Li4Cu2AgAl (R-3m)

This crystal was built from Li4Au2AgAl (R-3m; itself made from Li2AuZn by substitution) by replacing Au by Cu.

PBEsol: plane-wave DFT (VASP), gave the structure
MACE-MPA-0: machine-learned potential, relaxed for itself

Computing times, on virtual CPUs of a shared server
Method | k-points | One run
PBEsol (VASP) | 10×10×10 | 3.1 min on 1 CPU
MACE-MPA-0 | n/a | under 1 s on 1 CPU
One run is the wall time to compute the 8-atom cell from scratch, at fixed geometry with those k-points, plus any analysis of its bands, orbitals and charges, which differs between methods.

The density of states is a broadened average over interpolated bands, and can be 20% or more from the value at the Fermi level itself.

data_Li4Cu2AgAl
_symmetry_space_group_name_H-M 'R-3m'
_symmetry_Int_Tables_number 166
_cell_length_a 4.24
_cell_length_b 4.24
_cell_length_c 20.81
_cell_angle_alpha 90
_cell_angle_beta 90
_cell_angle_gamma 120
loop_
_atom_site_label
_atom_site_fract_x
_atom_site_fract_y
_atom_site_fract_z
Li1 0 0 0.3785
Li2 0 0 0.1279
Al1 0 0 0
Ag1 0 0 0.5
Cu1 0 0 0.2575

At 0 K, MACE-MPA-0 finds almost no stiffness against one strain.

Formation energy (eV/atom): PBEsol gives −0.038, MACE-MPA-0 gives −0.084
Volume per atom (Å³): PBEsol gives 13.50, MACE-MPA-0 gives 14.27
Density of states at E_F (states/eV per atom): PBEsol gives 0.35

It has no band gap in PBEsol.